Relaxed structures: PtSTe

A uniaxial stress strained PtSTe along [010]. Positive strain is tensile. Indices refer to the conventional cell of the ordered crystal (Cm). On the hexagonal axes of the simpler crystal in which S and Te aren't told apart, [010] is of the type <11-20>. The atoms and the rest of the lattice relaxed, so that the only stress is the imposed one.

PtSTe (Cm), -1.5% uniaxial strain along [010], relaxed in PBEsol:
{"group": "Cm", "cell": {"a": 10.526, "b": 7.468, "c": 8.426, "beta": 128.45}, "sites": [["Pt", "2a", 0.4835, 0, 0.2383], ["Pt", "2a", 0.4917, 0.5, 0.2428], ["Pt", "4b", 0.2524, 0.2501, 0.7587], ["S", "2a", 0.0689, 0, 0.5868], ["S", "2a", 0.4314, 0.5, 0.9187], ["S", "4b", 0.296, 0.2493, 0.0809], ["Te", "2a", 0.0213, 0.5, 0.5819], ["Te", "2a", 0.4832, 0, 0.9226], ["Te", "4b", 0.2116, 0.2561, 0.4149]]}

PtSTe (Cm), +1.5% uniaxial strain along [010], relaxed in PBEsol:
{"group": "Cm", "cell": {"a": 10.314, "b": 7.695, "c": 8.242, "beta": 127.53}, "sites": [["Pt", "2a", 0.4956, 0, 0.762], ["Pt", "2a", 0.4984, 0.5, 0.7568], ["Pt", "4b", 0.2436, 0.2498, 0.2411], ["S", "2a", 0.2318, 0.5, 0.4136], ["S", "2a", 0.2627, 0, 0.0809], ["S", "4b", 0.4648, 0.2492, 0.9199], ["Te", "2a", 0.1903, 0, 0.42], ["Te", "2a", 0.3104, 0.5, 0.0757], ["Te", "4b", 0.047, 0.2552, 0.5845]]}

PtSTe (Cm), +3% uniaxial strain along [010], relaxed in PBEsol:
{"group": "Cm", "cell": {"a": 10.22, "b": 7.809, "c": 8.146, "beta": 127.02}, "sites": [["Pt", "2a", 0.4957, 0, 0.7621], ["Pt", "2a", 0.4982, 0.5, 0.7567], ["Pt", "4b", 0.2436, 0.2498, 0.2409], ["S", "2a", 0.2316, 0.5, 0.4139], ["S", "2a", 0.2627, 0, 0.0807], ["S", "4b", 0.4648, 0.2493, 0.9203], ["Te", "2a", 0.1906, 0, 0.4207], ["Te", "2a", 0.3102, 0.5, 0.075], ["Te", "4b", 0.0471, 0.2547, 0.5843]]}

PtSTe (Cm), +3% uniaxial strain along [010], other dimensions held, relaxed in PBEsol:
{"group": "Cm", "cell": {"a": 10.411, "b": 7.809, "c": 8.343, "beta": 128.07}, "sites": [["Pt", "2a", 0.496, 0, 0.7606], ["Pt", "2a", 0.4988, 0.5, 0.7568], ["Pt", "4b", 0.2434, 0.2498, 0.2413], ["S", "2a", 0.2334, 0.5, 0.4119], ["S", "2a", 0.2611, 0, 0.0841], ["S", "4b", 0.4667, 0.2489, 0.9171], ["Te", "2a", 0.1907, 0, 0.4177], ["Te", "2a", 0.3084, 0.5, 0.0785], ["Te", "4b", 0.0457, 0.2542, 0.5869]]}
